Crystal record: YCuAsP (P4/nmm)

The starting structure is that of YCuP2 (P4/nmm), with half of the P replaced by As in one ordered arrangement.

Method
PBEsol: plane-wave DFT (GPAW), gave the structure
PET-OMAD-S: machine-learned potential, relaxed for itself

Computing times, on virtual CPUs of a shared Intel Xeon server
Method | k-points | One run
PBEsol (GPAW) | 11×11×4 | 3.4 min on 2 CPUs
r2SCAN (VASP) | 11×11×4 | not given
PET-OMAD-S | n/a | under 1 s on 1 CPU
One run is the wall time to compute the 8-atom cell from scratch, at fixed geometry with those k-points, plus any analysis of its bands, orbitals and charges, which differs between methods.

The formation energy's elemental references include orthorhombic P. The density of states is a broadened average over interpolated bands, and can be 20% or more from the value at the Fermi level itself.

Structure
The crystal is tetragonal (P4/nmm). Its primitive cell in POSCAR format:
YCuAsP
1.0
3.7799 0 0
0 3.7799 0
0 0 9.637
P Cu As Y
2 2 2 2
Direct
0.5 0 0.653
0 0.5 0.347
0 0 0.5
0.5 0.5 0.5
0 0 0
0.5 0.5 0
0.5 0 0.2431
0 0.5 0.7569

Properties
Property | PBEsol | PET-OMAD-S
Formation energy (eV/atom) | −0.960 | −0.962
Volume per atom (Å³) | 17.21 | 17.18
Bulk modulus (GPa) | n/a | 104
Density of states at E_F (states/eV per atom) | 0.17 | n/a
Highest phonon at Γ (cm⁻¹) | 308 | 294

It has no band gap in PBEsol.

Stability
At 0 K, PBEsol finds no imaginary vibration at the zone centre.